Relaxed structures: SiP

One point defect at a time was put into SiP: Si vacancy; P vacancy; Si interstitial. The perfect cell has 36 atoms. Its lattice was held, and the atoms relaxed.

A neutral Si vacancy in SiP (P-3m1), 36-atom cell, relaxed in r2SCAN+D3(BJ):
{"group": "R-3m", "cell": {"a": 10.571, "c": 22.855}, "sites": [["P", "18h", 0.0982, 0.1964, 0.4253], ["P", "18h", 0.1107, 0.5553, 0.7412], ["P", "18h", 0.1107, 0.2214, 0.7364], ["Si", "3b", 0, 0, 0.5], ["Si", "6c", 0, 0, 0.1164], ["Si", "6c", 0, 0, 0.2205], ["Si", "36i", 0.0001, 0.3301, 0.218]]}

A neutral Si vacancy in SiP (P-3m1), 36-atom cell, relaxed in rVV10:
{"group": "R3m", "cell": {"a": 10.718, "c": 22.85}, "sites": [["P", "9b", 0.0986, 0.1972, 0.9216], ["P", "9b", 0.1105, 0.5553, 0.2383], ["P", "9b", 0.1107, 0.2214, 0.2337], ["P", "9b", 0.1972, 0.0986, 0.0754], ["P", "9b", 0.2214, 0.1107, 0.7634], ["P", "9b", 0.2219, 0.4438, 0.0921], ["Si", "3a", 0, 0, 0.2775], ["Si", "3a", 0, 0, 0.3829], ["Si", "3a", 0, 0, 0.6141], ["Si", "3a", 0, 0, 0.7196], ["Si", "3a", 0, 0, 0.9986], ["Si", "18c", 0.0004, 0.3302, 0.7171], ["Si", "18c", 0.0035, 0.3365, 0.9466]]}

A neutral P vacancy in SiP (P-3m1), 36-atom cell, spin-polarized, relaxed in r2SCAN+D3(BJ):
{"group": "R3m", "cell": {"a": 10.571, "c": 22.855}, "sites": [["P", "3a", 0, 0, 0.3175], ["P", "3a", 0, 0, 0.6485], ["P", "9b", 0.2217, 0.1108, 0.1299], ["P", "9b", 0.2218, 0.4437, 0.4593], ["P", "9b", 0.2219, 0.4438, 0.1285], ["P", "18c", 0.0057, 0.3391, 0.6489], ["Si", "9b", 0.1032, 0.2065, 0.9393], ["Si", "9b", 0.1094, 0.2188, 0.8368], ["Si", "9b", 0.11, 0.555, 0.273], ["Si", "9b", 0.11, 0.555, 0.1709], ["Si", "9b", 0.1103, 0.5551, 0.8394], ["Si", "9b", 0.1107, 0.5553, 0.9417]]}

A neutral P vacancy in SiP (P-3m1), 36-atom cell, spin-polarized, relaxed in rVV10 (doubtful):
{"group": "R3m", "cell": {"a": 10.718, "c": 22.85}, "sites": [["P", "3a", 0, 0, 0.319], ["P", "3a", 0, 0, 0.6501], ["P", "9b", 0.2208, 0.1104, 0.1274], ["P", "9b", 0.2218, 0.4437, 0.4583], ["P", "9b", 0.2219, 0.4438, 0.1277], ["P", "18c", 0.0009, 0.3281, 0.9835], ["Si", "9b", 0.1022, 0.2045, 0.9401], ["Si", "9b", 0.1095, 0.5547, 0.2743], ["Si", "9b", 0.1099, 0.5549, 0.1706], ["Si", "9b", 0.1102, 0.2205, 0.8362], ["Si", "9b", 0.1108, 0.5554, 0.9421], ["Si", "9b", 0.111, 0.2219, 0.1718]]}

A neutral Si interstitial in SiP (P-3m1), 36-atom cell, relaxed in r2SCAN+D3(BJ):
{"group": "R-3m", "cell": {"a": 10.571, "c": 22.855}, "sites": [["P", "18h", 0.1059, 0.553, 0.4021], ["P", "18h", 0.1069, 0.2137, 0.0753], ["P", "18h", 0.1107, 0.2215, 0.4055], ["Si", "3a", 0, 0, 0], ["Si", "6c", 0, 0, 0.1251], ["Si", "6c", 0, 0, 0.2264], ["Si", "6c", 0, 0, 0.449], ["Si", "36i", 0.001, 0.3317, 0.2179]]}

A neutral Si interstitial in SiP (P-3m1), 36-atom cell, relaxed in rVV10:
{"group": "R-3m", "cell": {"a": 10.718, "c": 22.85}, "sites": [["P", "18h", 0.1054, 0.5527, 0.4001], ["P", "18h", 0.1068, 0.2136, 0.0755], ["P", "18h", 0.1108, 0.2217, 0.4043], ["Si", "3a", 0, 0, 0], ["Si", "6c", 0, 0, 0.1261], ["Si", "6c", 0, 0, 0.2283], ["Si", "6c", 0, 0, 0.4485], ["Si", "36i", 0.0009, 0.331, 0.2185]]}
